Sc2Te3 (R-3)

The starting structure is a calculated one from the Open Quantum Materials Database.

Method
Our DFT code relaxed the cell in r2SCAN, with our DFT code's soft PAW datasets, plane waves to 500 eV, Gaussian smearing of 0.02 eV. That geometry also served for the hybrid HSE06 (our DFT code). A copy was also relaxed with PBEsol (our DFT code).

Computing times, on virtual CPUs of a shared AMD EPYC server
Method | k-points | One run
r2SCAN (our DFT code) | 5×5×5 | 54 s on 1 CPU
PBEsol (our DFT code) | 5×5×5 | 33 s on 1 CPU
r2SCAN+D3(BJ) (our DFT code) | 5×5×5 | 34 s on 1 CPU
TASK (VASP) | 5×5×5 | not given
HSE06 (our DFT code) | 3×3×3 | 34 s on 2 CPUs
DD-r2SCANH+SOC (our DFT code) | 3×3×3 | 2.5 min on 8 CPUs
One run is the wall time to compute the 10-atom cell from scratch, at fixed geometry with those k-points, plus any analysis of its bands, orbitals and charges, which differs between methods. One run of DD-r2SCANH+SOC (our DFT code) leaves out the run for its permittivity.

Spin-orbit coupling is left out of the properties listed below, though the crystal holds Te. For the thermal conductivity, force constants were fitted to randomly displaced supercells, with k-meshes of their own, for the phonons' Boltzmann equation with three-phonon, four-phonon and isotope scattering. The crystal is perfect, ordered and at its 0 K volume, and conduction and scattering by electrons are left out. With r2SCAN or PBEsol, half of about 90 measured crystals came within a fifth and nine in ten within a factor of 2, not counting the softest and most anharmonic, for which no value is given. Heat that tunnels between modes is added, by Wigner's formula. A learned potential lacks long-range dipole forces, and is typically 10 to 25% from DFT.

Properties
Property | r2SCAN | HSE06 | PBEsol
Band gap (eV) | 0.58 | 0.99 | 0.05
Formation energy (eV/atom) | −1.460 | n/a | −1.235
Volume per atom (Å³) | 30.58 | n/a | 28.89
Mean lattice thermal conductivity at 300 K (W/(m K)) | 3.32 | n/a | n/a

In r2SCAN the gap is indirect; the valence edge is mainly Te p; the conduction edge is mainly Sc d.

Stability
At 0 K, r2SCAN finds no imaginary vibration at the zone centre.

Structure
{"space_group": "R-3 (No. 148, hexagonal axes)", "abc_angstrom": [7.188, 7.188, 20.506], "angles": [90, 90, 120], "sites": [["Sc", "3a", 0, 0, 0], ["Sc", "3b", 0, 0, 0.5], ["Sc", "6c", 0, 0, 0.1725], ["Te", "18f", 0.3421, 0.0032, 0.2491]]}